Relaxed structures: PbSn4Se5

Films of PbSn4Se5 with (100) faces were cut to different thicknesses. Each has the bulk's composition, and bare surfaces. Indices refer to the conventional cell of the ordered crystal (I4/mmm). On the cubic axes of the simpler crystal in which Sn and Pb aren't told apart, (100) is of the type {110}. The in-plane lattice was held at the bulk's, and all atoms relaxed.

The (100) surface of PbSn4Se5 (I4/mmm), 4.3 Å film, relaxed in PBE (VASP):
20
Lattice="30.4605 0 0 0 4.306 0 0 0 15.153" pbc="T T F"
Sn 9.097 2.153 6.504
Pb 15.23 2.153 6.499
Sn 21.363 2.153 6.504
Sn 3.044 2.153 6.618
Sn 27.416 2.153 6.618
Se 0 2.153 6.805
Se 12.137 2.153 6.767
Se 18.323 2.153 6.767
Se 6.092 2.153 6.884
Se 24.369 2.153 6.884
Se 9.139 0 8.269
Se 15.23 0 8.348
Se 21.322 0 8.269
Se 3.093 0 8.386
Se 27.368 0 8.386
Sn 12.186 0 8.535
Sn 18.275 0 8.535
Sn 6.133 0 8.649
Sn 24.327 0 8.649
Pb 0 0 8.654

The (100) surface of PbSn4Se5 (I4/mmm), 6.5 Å film, relaxed in PBE (VASP):
30
Lattice="30.4605 0 0 0 4.306 0 0 0 17.306" pbc="T T F"
Pb 15.23 2.153 6.547
Se 0 2.153 6.563
Sn 3.033 2.153 6.604
Se 12.084 2.153 6.597
Se 18.377 2.153 6.597
Sn 27.428 2.153 6.604
Se 5.85 2.153 6.695
Sn 9.385 2.153 6.653
Sn 21.075 2.153 6.653
Se 24.611 2.153 6.695
Pb 0 0 8.653
Se 3.065 0 8.653
Sn 5.976 0 8.653
Se 9.188 0 8.653
Sn 12.186 0 8.653
Se 15.23 0 8.653
Sn 18.275 0 8.653
Se 21.272 0 8.653
Sn 24.485 0 8.653
Se 27.395 0 8.653
Se 5.85 2.153 10.611
Se 24.611 2.153 10.611
Se 0 2.153 10.743
Sn 3.033 2.153 10.702
Sn 9.385 2.153 10.653
Se 12.084 2.153 10.709
Se 18.377 2.153 10.709
Sn 21.075 2.153 10.653
Sn 27.428 2.153 10.702
Pb 15.23 2.153 10.759

The (100) surface of PbSn4Se5 (I4/mmm), 8.6 Å film, relaxed in PBE (VASP):
40
Lattice="30.4605 0 0 0 4.306 0 0 0 19.4591" pbc="T T F"
Pb 15.23 2.153 6.427
Se 0 2.153 6.541
Sn 9.071 2.153 6.471
Se 12.141 2.153 6.545
Se 18.32 2.153 6.545
Sn 21.389 2.153 6.471
Sn 3.005 2.153 6.559
Se 6.087 2.153 6.645
Se 24.373 2.153 6.645
Sn 27.456 2.153 6.559
Se 9.136 0 8.267
Sn 12.164 0 8.343
Se 15.23 0 8.306
Sn 18.296 0 8.343
Se 21.325 0 8.267
Se 3.083 0 8.358
Sn 6.107 0 8.444
Sn 24.354 0 8.444
Se 27.378 0 8.358
Pb 0 0 8.456
Sn 9.123 2.153 11.015
Pb 15.23 2.153 11.003
Sn 21.337 2.153 11.015
Sn 3.066 2.153 11.116
Se 12.148 2.153 11.101
Se 18.313 2.153 11.101
Sn 27.395 2.153 11.116
Se 0 2.153 11.153
Se 6.095 2.153 11.192
Se 24.366 2.153 11.192
Se 9.143 0 12.814
Se 21.317 0 12.814
Se 3.09 0 12.914
Sn 12.225 0 12.9
Se 15.23 0 12.918
Sn 18.235 0 12.9
Se 27.371 0 12.914
Pb 0 0 13.032
Sn 6.159 0 12.988
Sn 24.301 0 12.988
